Relaxed structures: Ag8CuSn3

Hydrostatic pressure was applied to Ag8CuSn3. The atoms and the lattice relaxed at each pressure.

Ag8CuSn3 (P3m1), unstable to distortion according to a learned potential, relaxed in r2SCAN+D3(BJ):
{"group": "P3m1", "cell": {"a": 3.032, "c": 28.483}, "sites": [["Ag", "1a", 0, 0, 0.4961], ["Ag", "1a", 0, 0, 0.6541], ["Ag", "1a", 0, 0, 0.8282], ["Ag", "1a", 0, 0, 0.987], ["Ag", "1b", "1/3", "2/3", 0.4169], ["Ag", "1c", "2/3", "1/3", 0.2788], ["Ag", "1c", "2/3", "1/3", 0.5752], ["Ag", "1c", "2/3", "1/3", 0.9074], ["Cu", "1a", 0, 0, 0.348], ["Sn", "1a", 0, 0, 0.1922], ["Sn", "1b", "1/3", "2/3", 0.0748], ["Sn", "1b", "1/3", "2/3", 0.7413]]}

Ag8CuSn3 (P3m1), unstable to distortion according to a learned potential, relaxed in rVV10:
{"group": "P3m1", "cell": {"a": 3.124, "c": 28.83}, "sites": [["Ag", "1a", 0, 0, 0.4952], ["Ag", "1a", 0, 0, 0.6534], ["Ag", "1a", 0, 0, 0.8297], ["Ag", "1a", 0, 0, 0.9886], ["Ag", "1b", "1/3", "2/3", 0.4159], ["Ag", "1c", "2/3", "1/3", 0.2778], ["Ag", "1c", "2/3", "1/3", 0.5744], ["Ag", "1c", "2/3", "1/3", 0.909], ["Cu", "1a", 0, 0, 0.3469], ["Sn", "1a", 0, 0, 0.1903], ["Sn", "1b", "1/3", "2/3", 0.077], ["Sn", "1b", "1/3", "2/3", 0.7417]]}

Ag8CuSn3 (P3m1), unstable to distortion according to a learned potential, relaxed in HSE06+D3(BJ):
{"group": "P3m1", "cell": {"a": 2.983, "c": 28.531}, "sites": [["Ag", "1a", 0, 0, 0.4965], ["Ag", "1a", 0, 0, 0.6551], ["Ag", "1a", 0, 0, 0.8293], ["Ag", "1a", 0, 0, 0.9884], ["Ag", "1b", "1/3", "2/3", 0.4174], ["Ag", "1c", "2/3", "1/3", 0.2759], ["Ag", "1c", "2/3", "1/3", 0.5754], ["Ag", "1c", "2/3", "1/3", 0.909], ["Cu", "1a", 0, 0, 0.3468], ["Sn", "1a", 0, 0, 0.1885], ["Sn", "1b", "1/3", "2/3", 0.0755], ["Sn", "1b", "1/3", "2/3", 0.7422]]}

Ag8CuSn3 (P3m1), at 0.5 GPa, relaxed in r2SCAN+D3(BJ) (doubtful: the k-mesh, or the interpolation on it, may be too coarse):
{"group": "P3m1", "cell": {"a": 3.027, "c": 28.356}, "sites": [["Ag", "1a", 0, 0, 0.4958], ["Ag", "1a", 0, 0, 0.6542], ["Ag", "1a", 0, 0, 0.8287], ["Ag", "1a", 0, 0, 0.9878], ["Ag", "1b", "1/3", "2/3", 0.4164], ["Ag", "1c", "2/3", "1/3", 0.2779], ["Ag", "1c", "2/3", "1/3", 0.5751], ["Ag", "1c", "2/3", "1/3", 0.9081], ["Cu", "1a", 0, 0, 0.3473], ["Sn", "1a", 0, 0, 0.1912], ["Sn", "1b", "1/3", "2/3", 0.0759], ["Sn", "1b", "1/3", "2/3", 0.7415]]}

Ag8CuSn3 (P3m1), at 0.5 GPa, relaxed in rVV10:
{"group": "P3m1", "cell": {"a": 3.117, "c": 28.754}, "sites": [["Ag", "1a", 0, 0, 0.4951], ["Ag", "1a", 0, 0, 0.6536], ["Ag", "1a", 0, 0, 0.8299], ["Ag", "1a", 0, 0, 0.9889], ["Ag", "1b", "1/3", "2/3", 0.4157], ["Ag", "1c", "2/3", "1/3", 0.2774], ["Ag", "1c", "2/3", "1/3", 0.5744], ["Ag", "1c", "2/3", "1/3", 0.9092], ["Cu", "1a", 0, 0, 0.3467], ["Sn", "1a", 0, 0, 0.1899], ["Sn", "1b", "1/3", "2/3", 0.0774], ["Sn", "1b", "1/3", "2/3", 0.7418]]}

Ag8CuSn3 (P3m1), at 0.5 GPa, relaxed in HSE06+D3(BJ):
{"group": "P3m1", "cell": {"a": 2.977, "c": 28.479}, "sites": [["Ag", "1a", 0, 0, 0.4965], ["Ag", "1a", 0, 0, 0.6552], ["Ag", "1a", 0, 0, 0.8294], ["Ag", "1a", 0, 0, 0.9886], ["Ag", "1b", "1/3", "2/3", 0.4173], ["Ag", "1c", "2/3", "1/3", 0.2757], ["Ag", "1c", "2/3", "1/3", 0.5755], ["Ag", "1c", "2/3", "1/3", 0.9091], ["Cu", "1a", 0, 0, 0.3467], ["Sn", "1a", 0, 0, 0.1882], ["Sn", "1b", "1/3", "2/3", 0.0756], ["Sn", "1b", "1/3", "2/3", 0.7422]]}

Ag8CuSn3 (P3m1), at 1 GPa, relaxed in r2SCAN+D3(BJ) (doubtful: the k-mesh, or the interpolation on it, may be too coarse):
{"group": "P3m1", "cell": {"a": 3.023, "c": 28.242}, "sites": [["Ag", "1a", 0, 0, 0.4956], ["Ag", "1a", 0, 0, 0.6544], ["Ag", "1a", 0, 0, 0.829], ["Ag", "1a", 0, 0, 0.9885], ["Ag", "1b", "1/3", "2/3", 0.416], ["Ag", "1c", "2/3", "1/3", 0.2773], ["Ag", "1c", "2/3", "1/3", 0.575], ["Ag", "1c", "2/3", "1/3", 0.9086], ["Cu", "1a", 0, 0, 0.3468], ["Sn", "1a", 0, 0, 0.1903], ["Sn", "1b", "1/3", "2/3", 0.0768], ["Sn", "1b", "1/3", "2/3", 0.7417]]}

Ag8CuSn3 (P3m1), at 1 GPa, relaxed in rVV10:
{"group": "P3m1", "cell": {"a": 3.11, "c": 28.682}, "sites": [["Ag", "1a", 0, 0, 0.4951], ["Ag", "1a", 0, 0, 0.6538], ["Ag", "1a", 0, 0, 0.8299], ["Ag", "1a", 0, 0, 0.9892], ["Ag", "1b", "1/3", "2/3", 0.4156], ["Ag", "1c", "2/3", "1/3", 0.277], ["Ag", "1c", "2/3", "1/3", 0.5745], ["Ag", "1c", "2/3", "1/3", 0.9094], ["Cu", "1a", 0, 0, 0.3464], ["Sn", "1a", 0, 0, 0.1895], ["Sn", "1b", "1/3", "2/3", 0.0777], ["Sn", "1b", "1/3", "2/3", 0.7419]]}

Ag8CuSn3 (P3m1), at 1 GPa, relaxed in HSE06+D3(BJ):
{"group": "P3m1", "cell": {"a": 2.972, "c": 28.43}, "sites": [["Ag", "1a", 0, 0, 0.4965], ["Ag", "1a", 0, 0, 0.6553], ["Ag", "1a", 0, 0, 0.8294], ["Ag", "1a", 0, 0, 0.9887], ["Ag", "1b", "1/3", "2/3", 0.4173], ["Ag", "1c", "2/3", "1/3", 0.2755], ["Ag", "1c", "2/3", "1/3", 0.5755], ["Ag", "1c", "2/3", "1/3", 0.9091], ["Cu", "1a", 0, 0, 0.3466], ["Sn", "1a", 0, 0, 0.1881], ["Sn", "1b", "1/3", "2/3", 0.0757], ["Sn", "1b", "1/3", "2/3", 0.7423]]}

Ag8CuSn3 (P3m1), at 2 GPa, relaxed in r2SCAN+D3(BJ) (doubtful: the k-mesh, or the interpolation on it, may be too coarse):
{"group": "P3m1", "cell": {"a": 3.014, "c": 28.087}, "sites": [["Ag", "1a", 0, 0, 0.4954], ["Ag", "1a", 0, 0, 0.6546], ["Ag", "1a", 0, 0, 0.8294], ["Ag", "1a", 0, 0, 0.9893], ["Ag", "1b", "1/3", "2/3", 0.4156], ["Ag", "1c", "2/3", "1/3", 0.2764], ["Ag", "1c", "2/3", "1/3", 0.575], ["Ag", "1c", "2/3", "1/3", 0.9092], ["Cu", "1a", 0, 0, 0.3461], ["Sn", "1a", 0, 0, 0.1892], ["Sn", "1b", "1/3", "2/3", 0.0778], ["Sn", "1b", "1/3", "2/3", 0.742]]}

Ag8CuSn3 (P3m1), at 2 GPa, relaxed in rVV10:
{"group": "P3m1", "cell": {"a": 3.097, "c": 28.557}, "sites": [["Ag", "1a", 0, 0, 0.4951], ["Ag", "1a", 0, 0, 0.6541], ["Ag", "1a", 0, 0, 0.83], ["Ag", "1a", 0, 0, 0.9896], ["Ag", "1b", "1/3", "2/3", 0.4155], ["Ag", "1c", "2/3", "1/3", 0.2764], ["Ag", "1c", "2/3", "1/3", 0.5746], ["Ag", "1c", "2/3", "1/3", 0.9096], ["Cu", "1a", 0, 0, 0.346], ["Sn", "1a", 0, 0, 0.1889], ["Sn", "1b", "1/3", "2/3", 0.0781], ["Sn", "1b", "1/3", "2/3", 0.7421]]}

Ag8CuSn3 (P3m1), at 2 GPa, relaxed in HSE06+D3(BJ):
{"group": "P3m1", "cell": {"a": 2.961, "c": 28.339}, "sites": [["Ag", "1a", 0, 0, 0.4965], ["Ag", "1a", 0, 0, 0.6555], ["Ag", "1a", 0, 0, 0.8295], ["Ag", "1a", 0, 0, 0.989], ["Ag", "1b", "1/3", "2/3", 0.4171], ["Ag", "1c", "2/3", "1/3", 0.2752], ["Ag", "1c", "2/3", "1/3", 0.5756], ["Ag", "1c", "2/3", "1/3", 0.9093], ["Cu", "1a", 0, 0, 0.3463], ["Sn", "1a", 0, 0, 0.1877], ["Sn", "1b", "1/3", "2/3", 0.076], ["Sn", "1b", "1/3", "2/3", 0.7424]]}
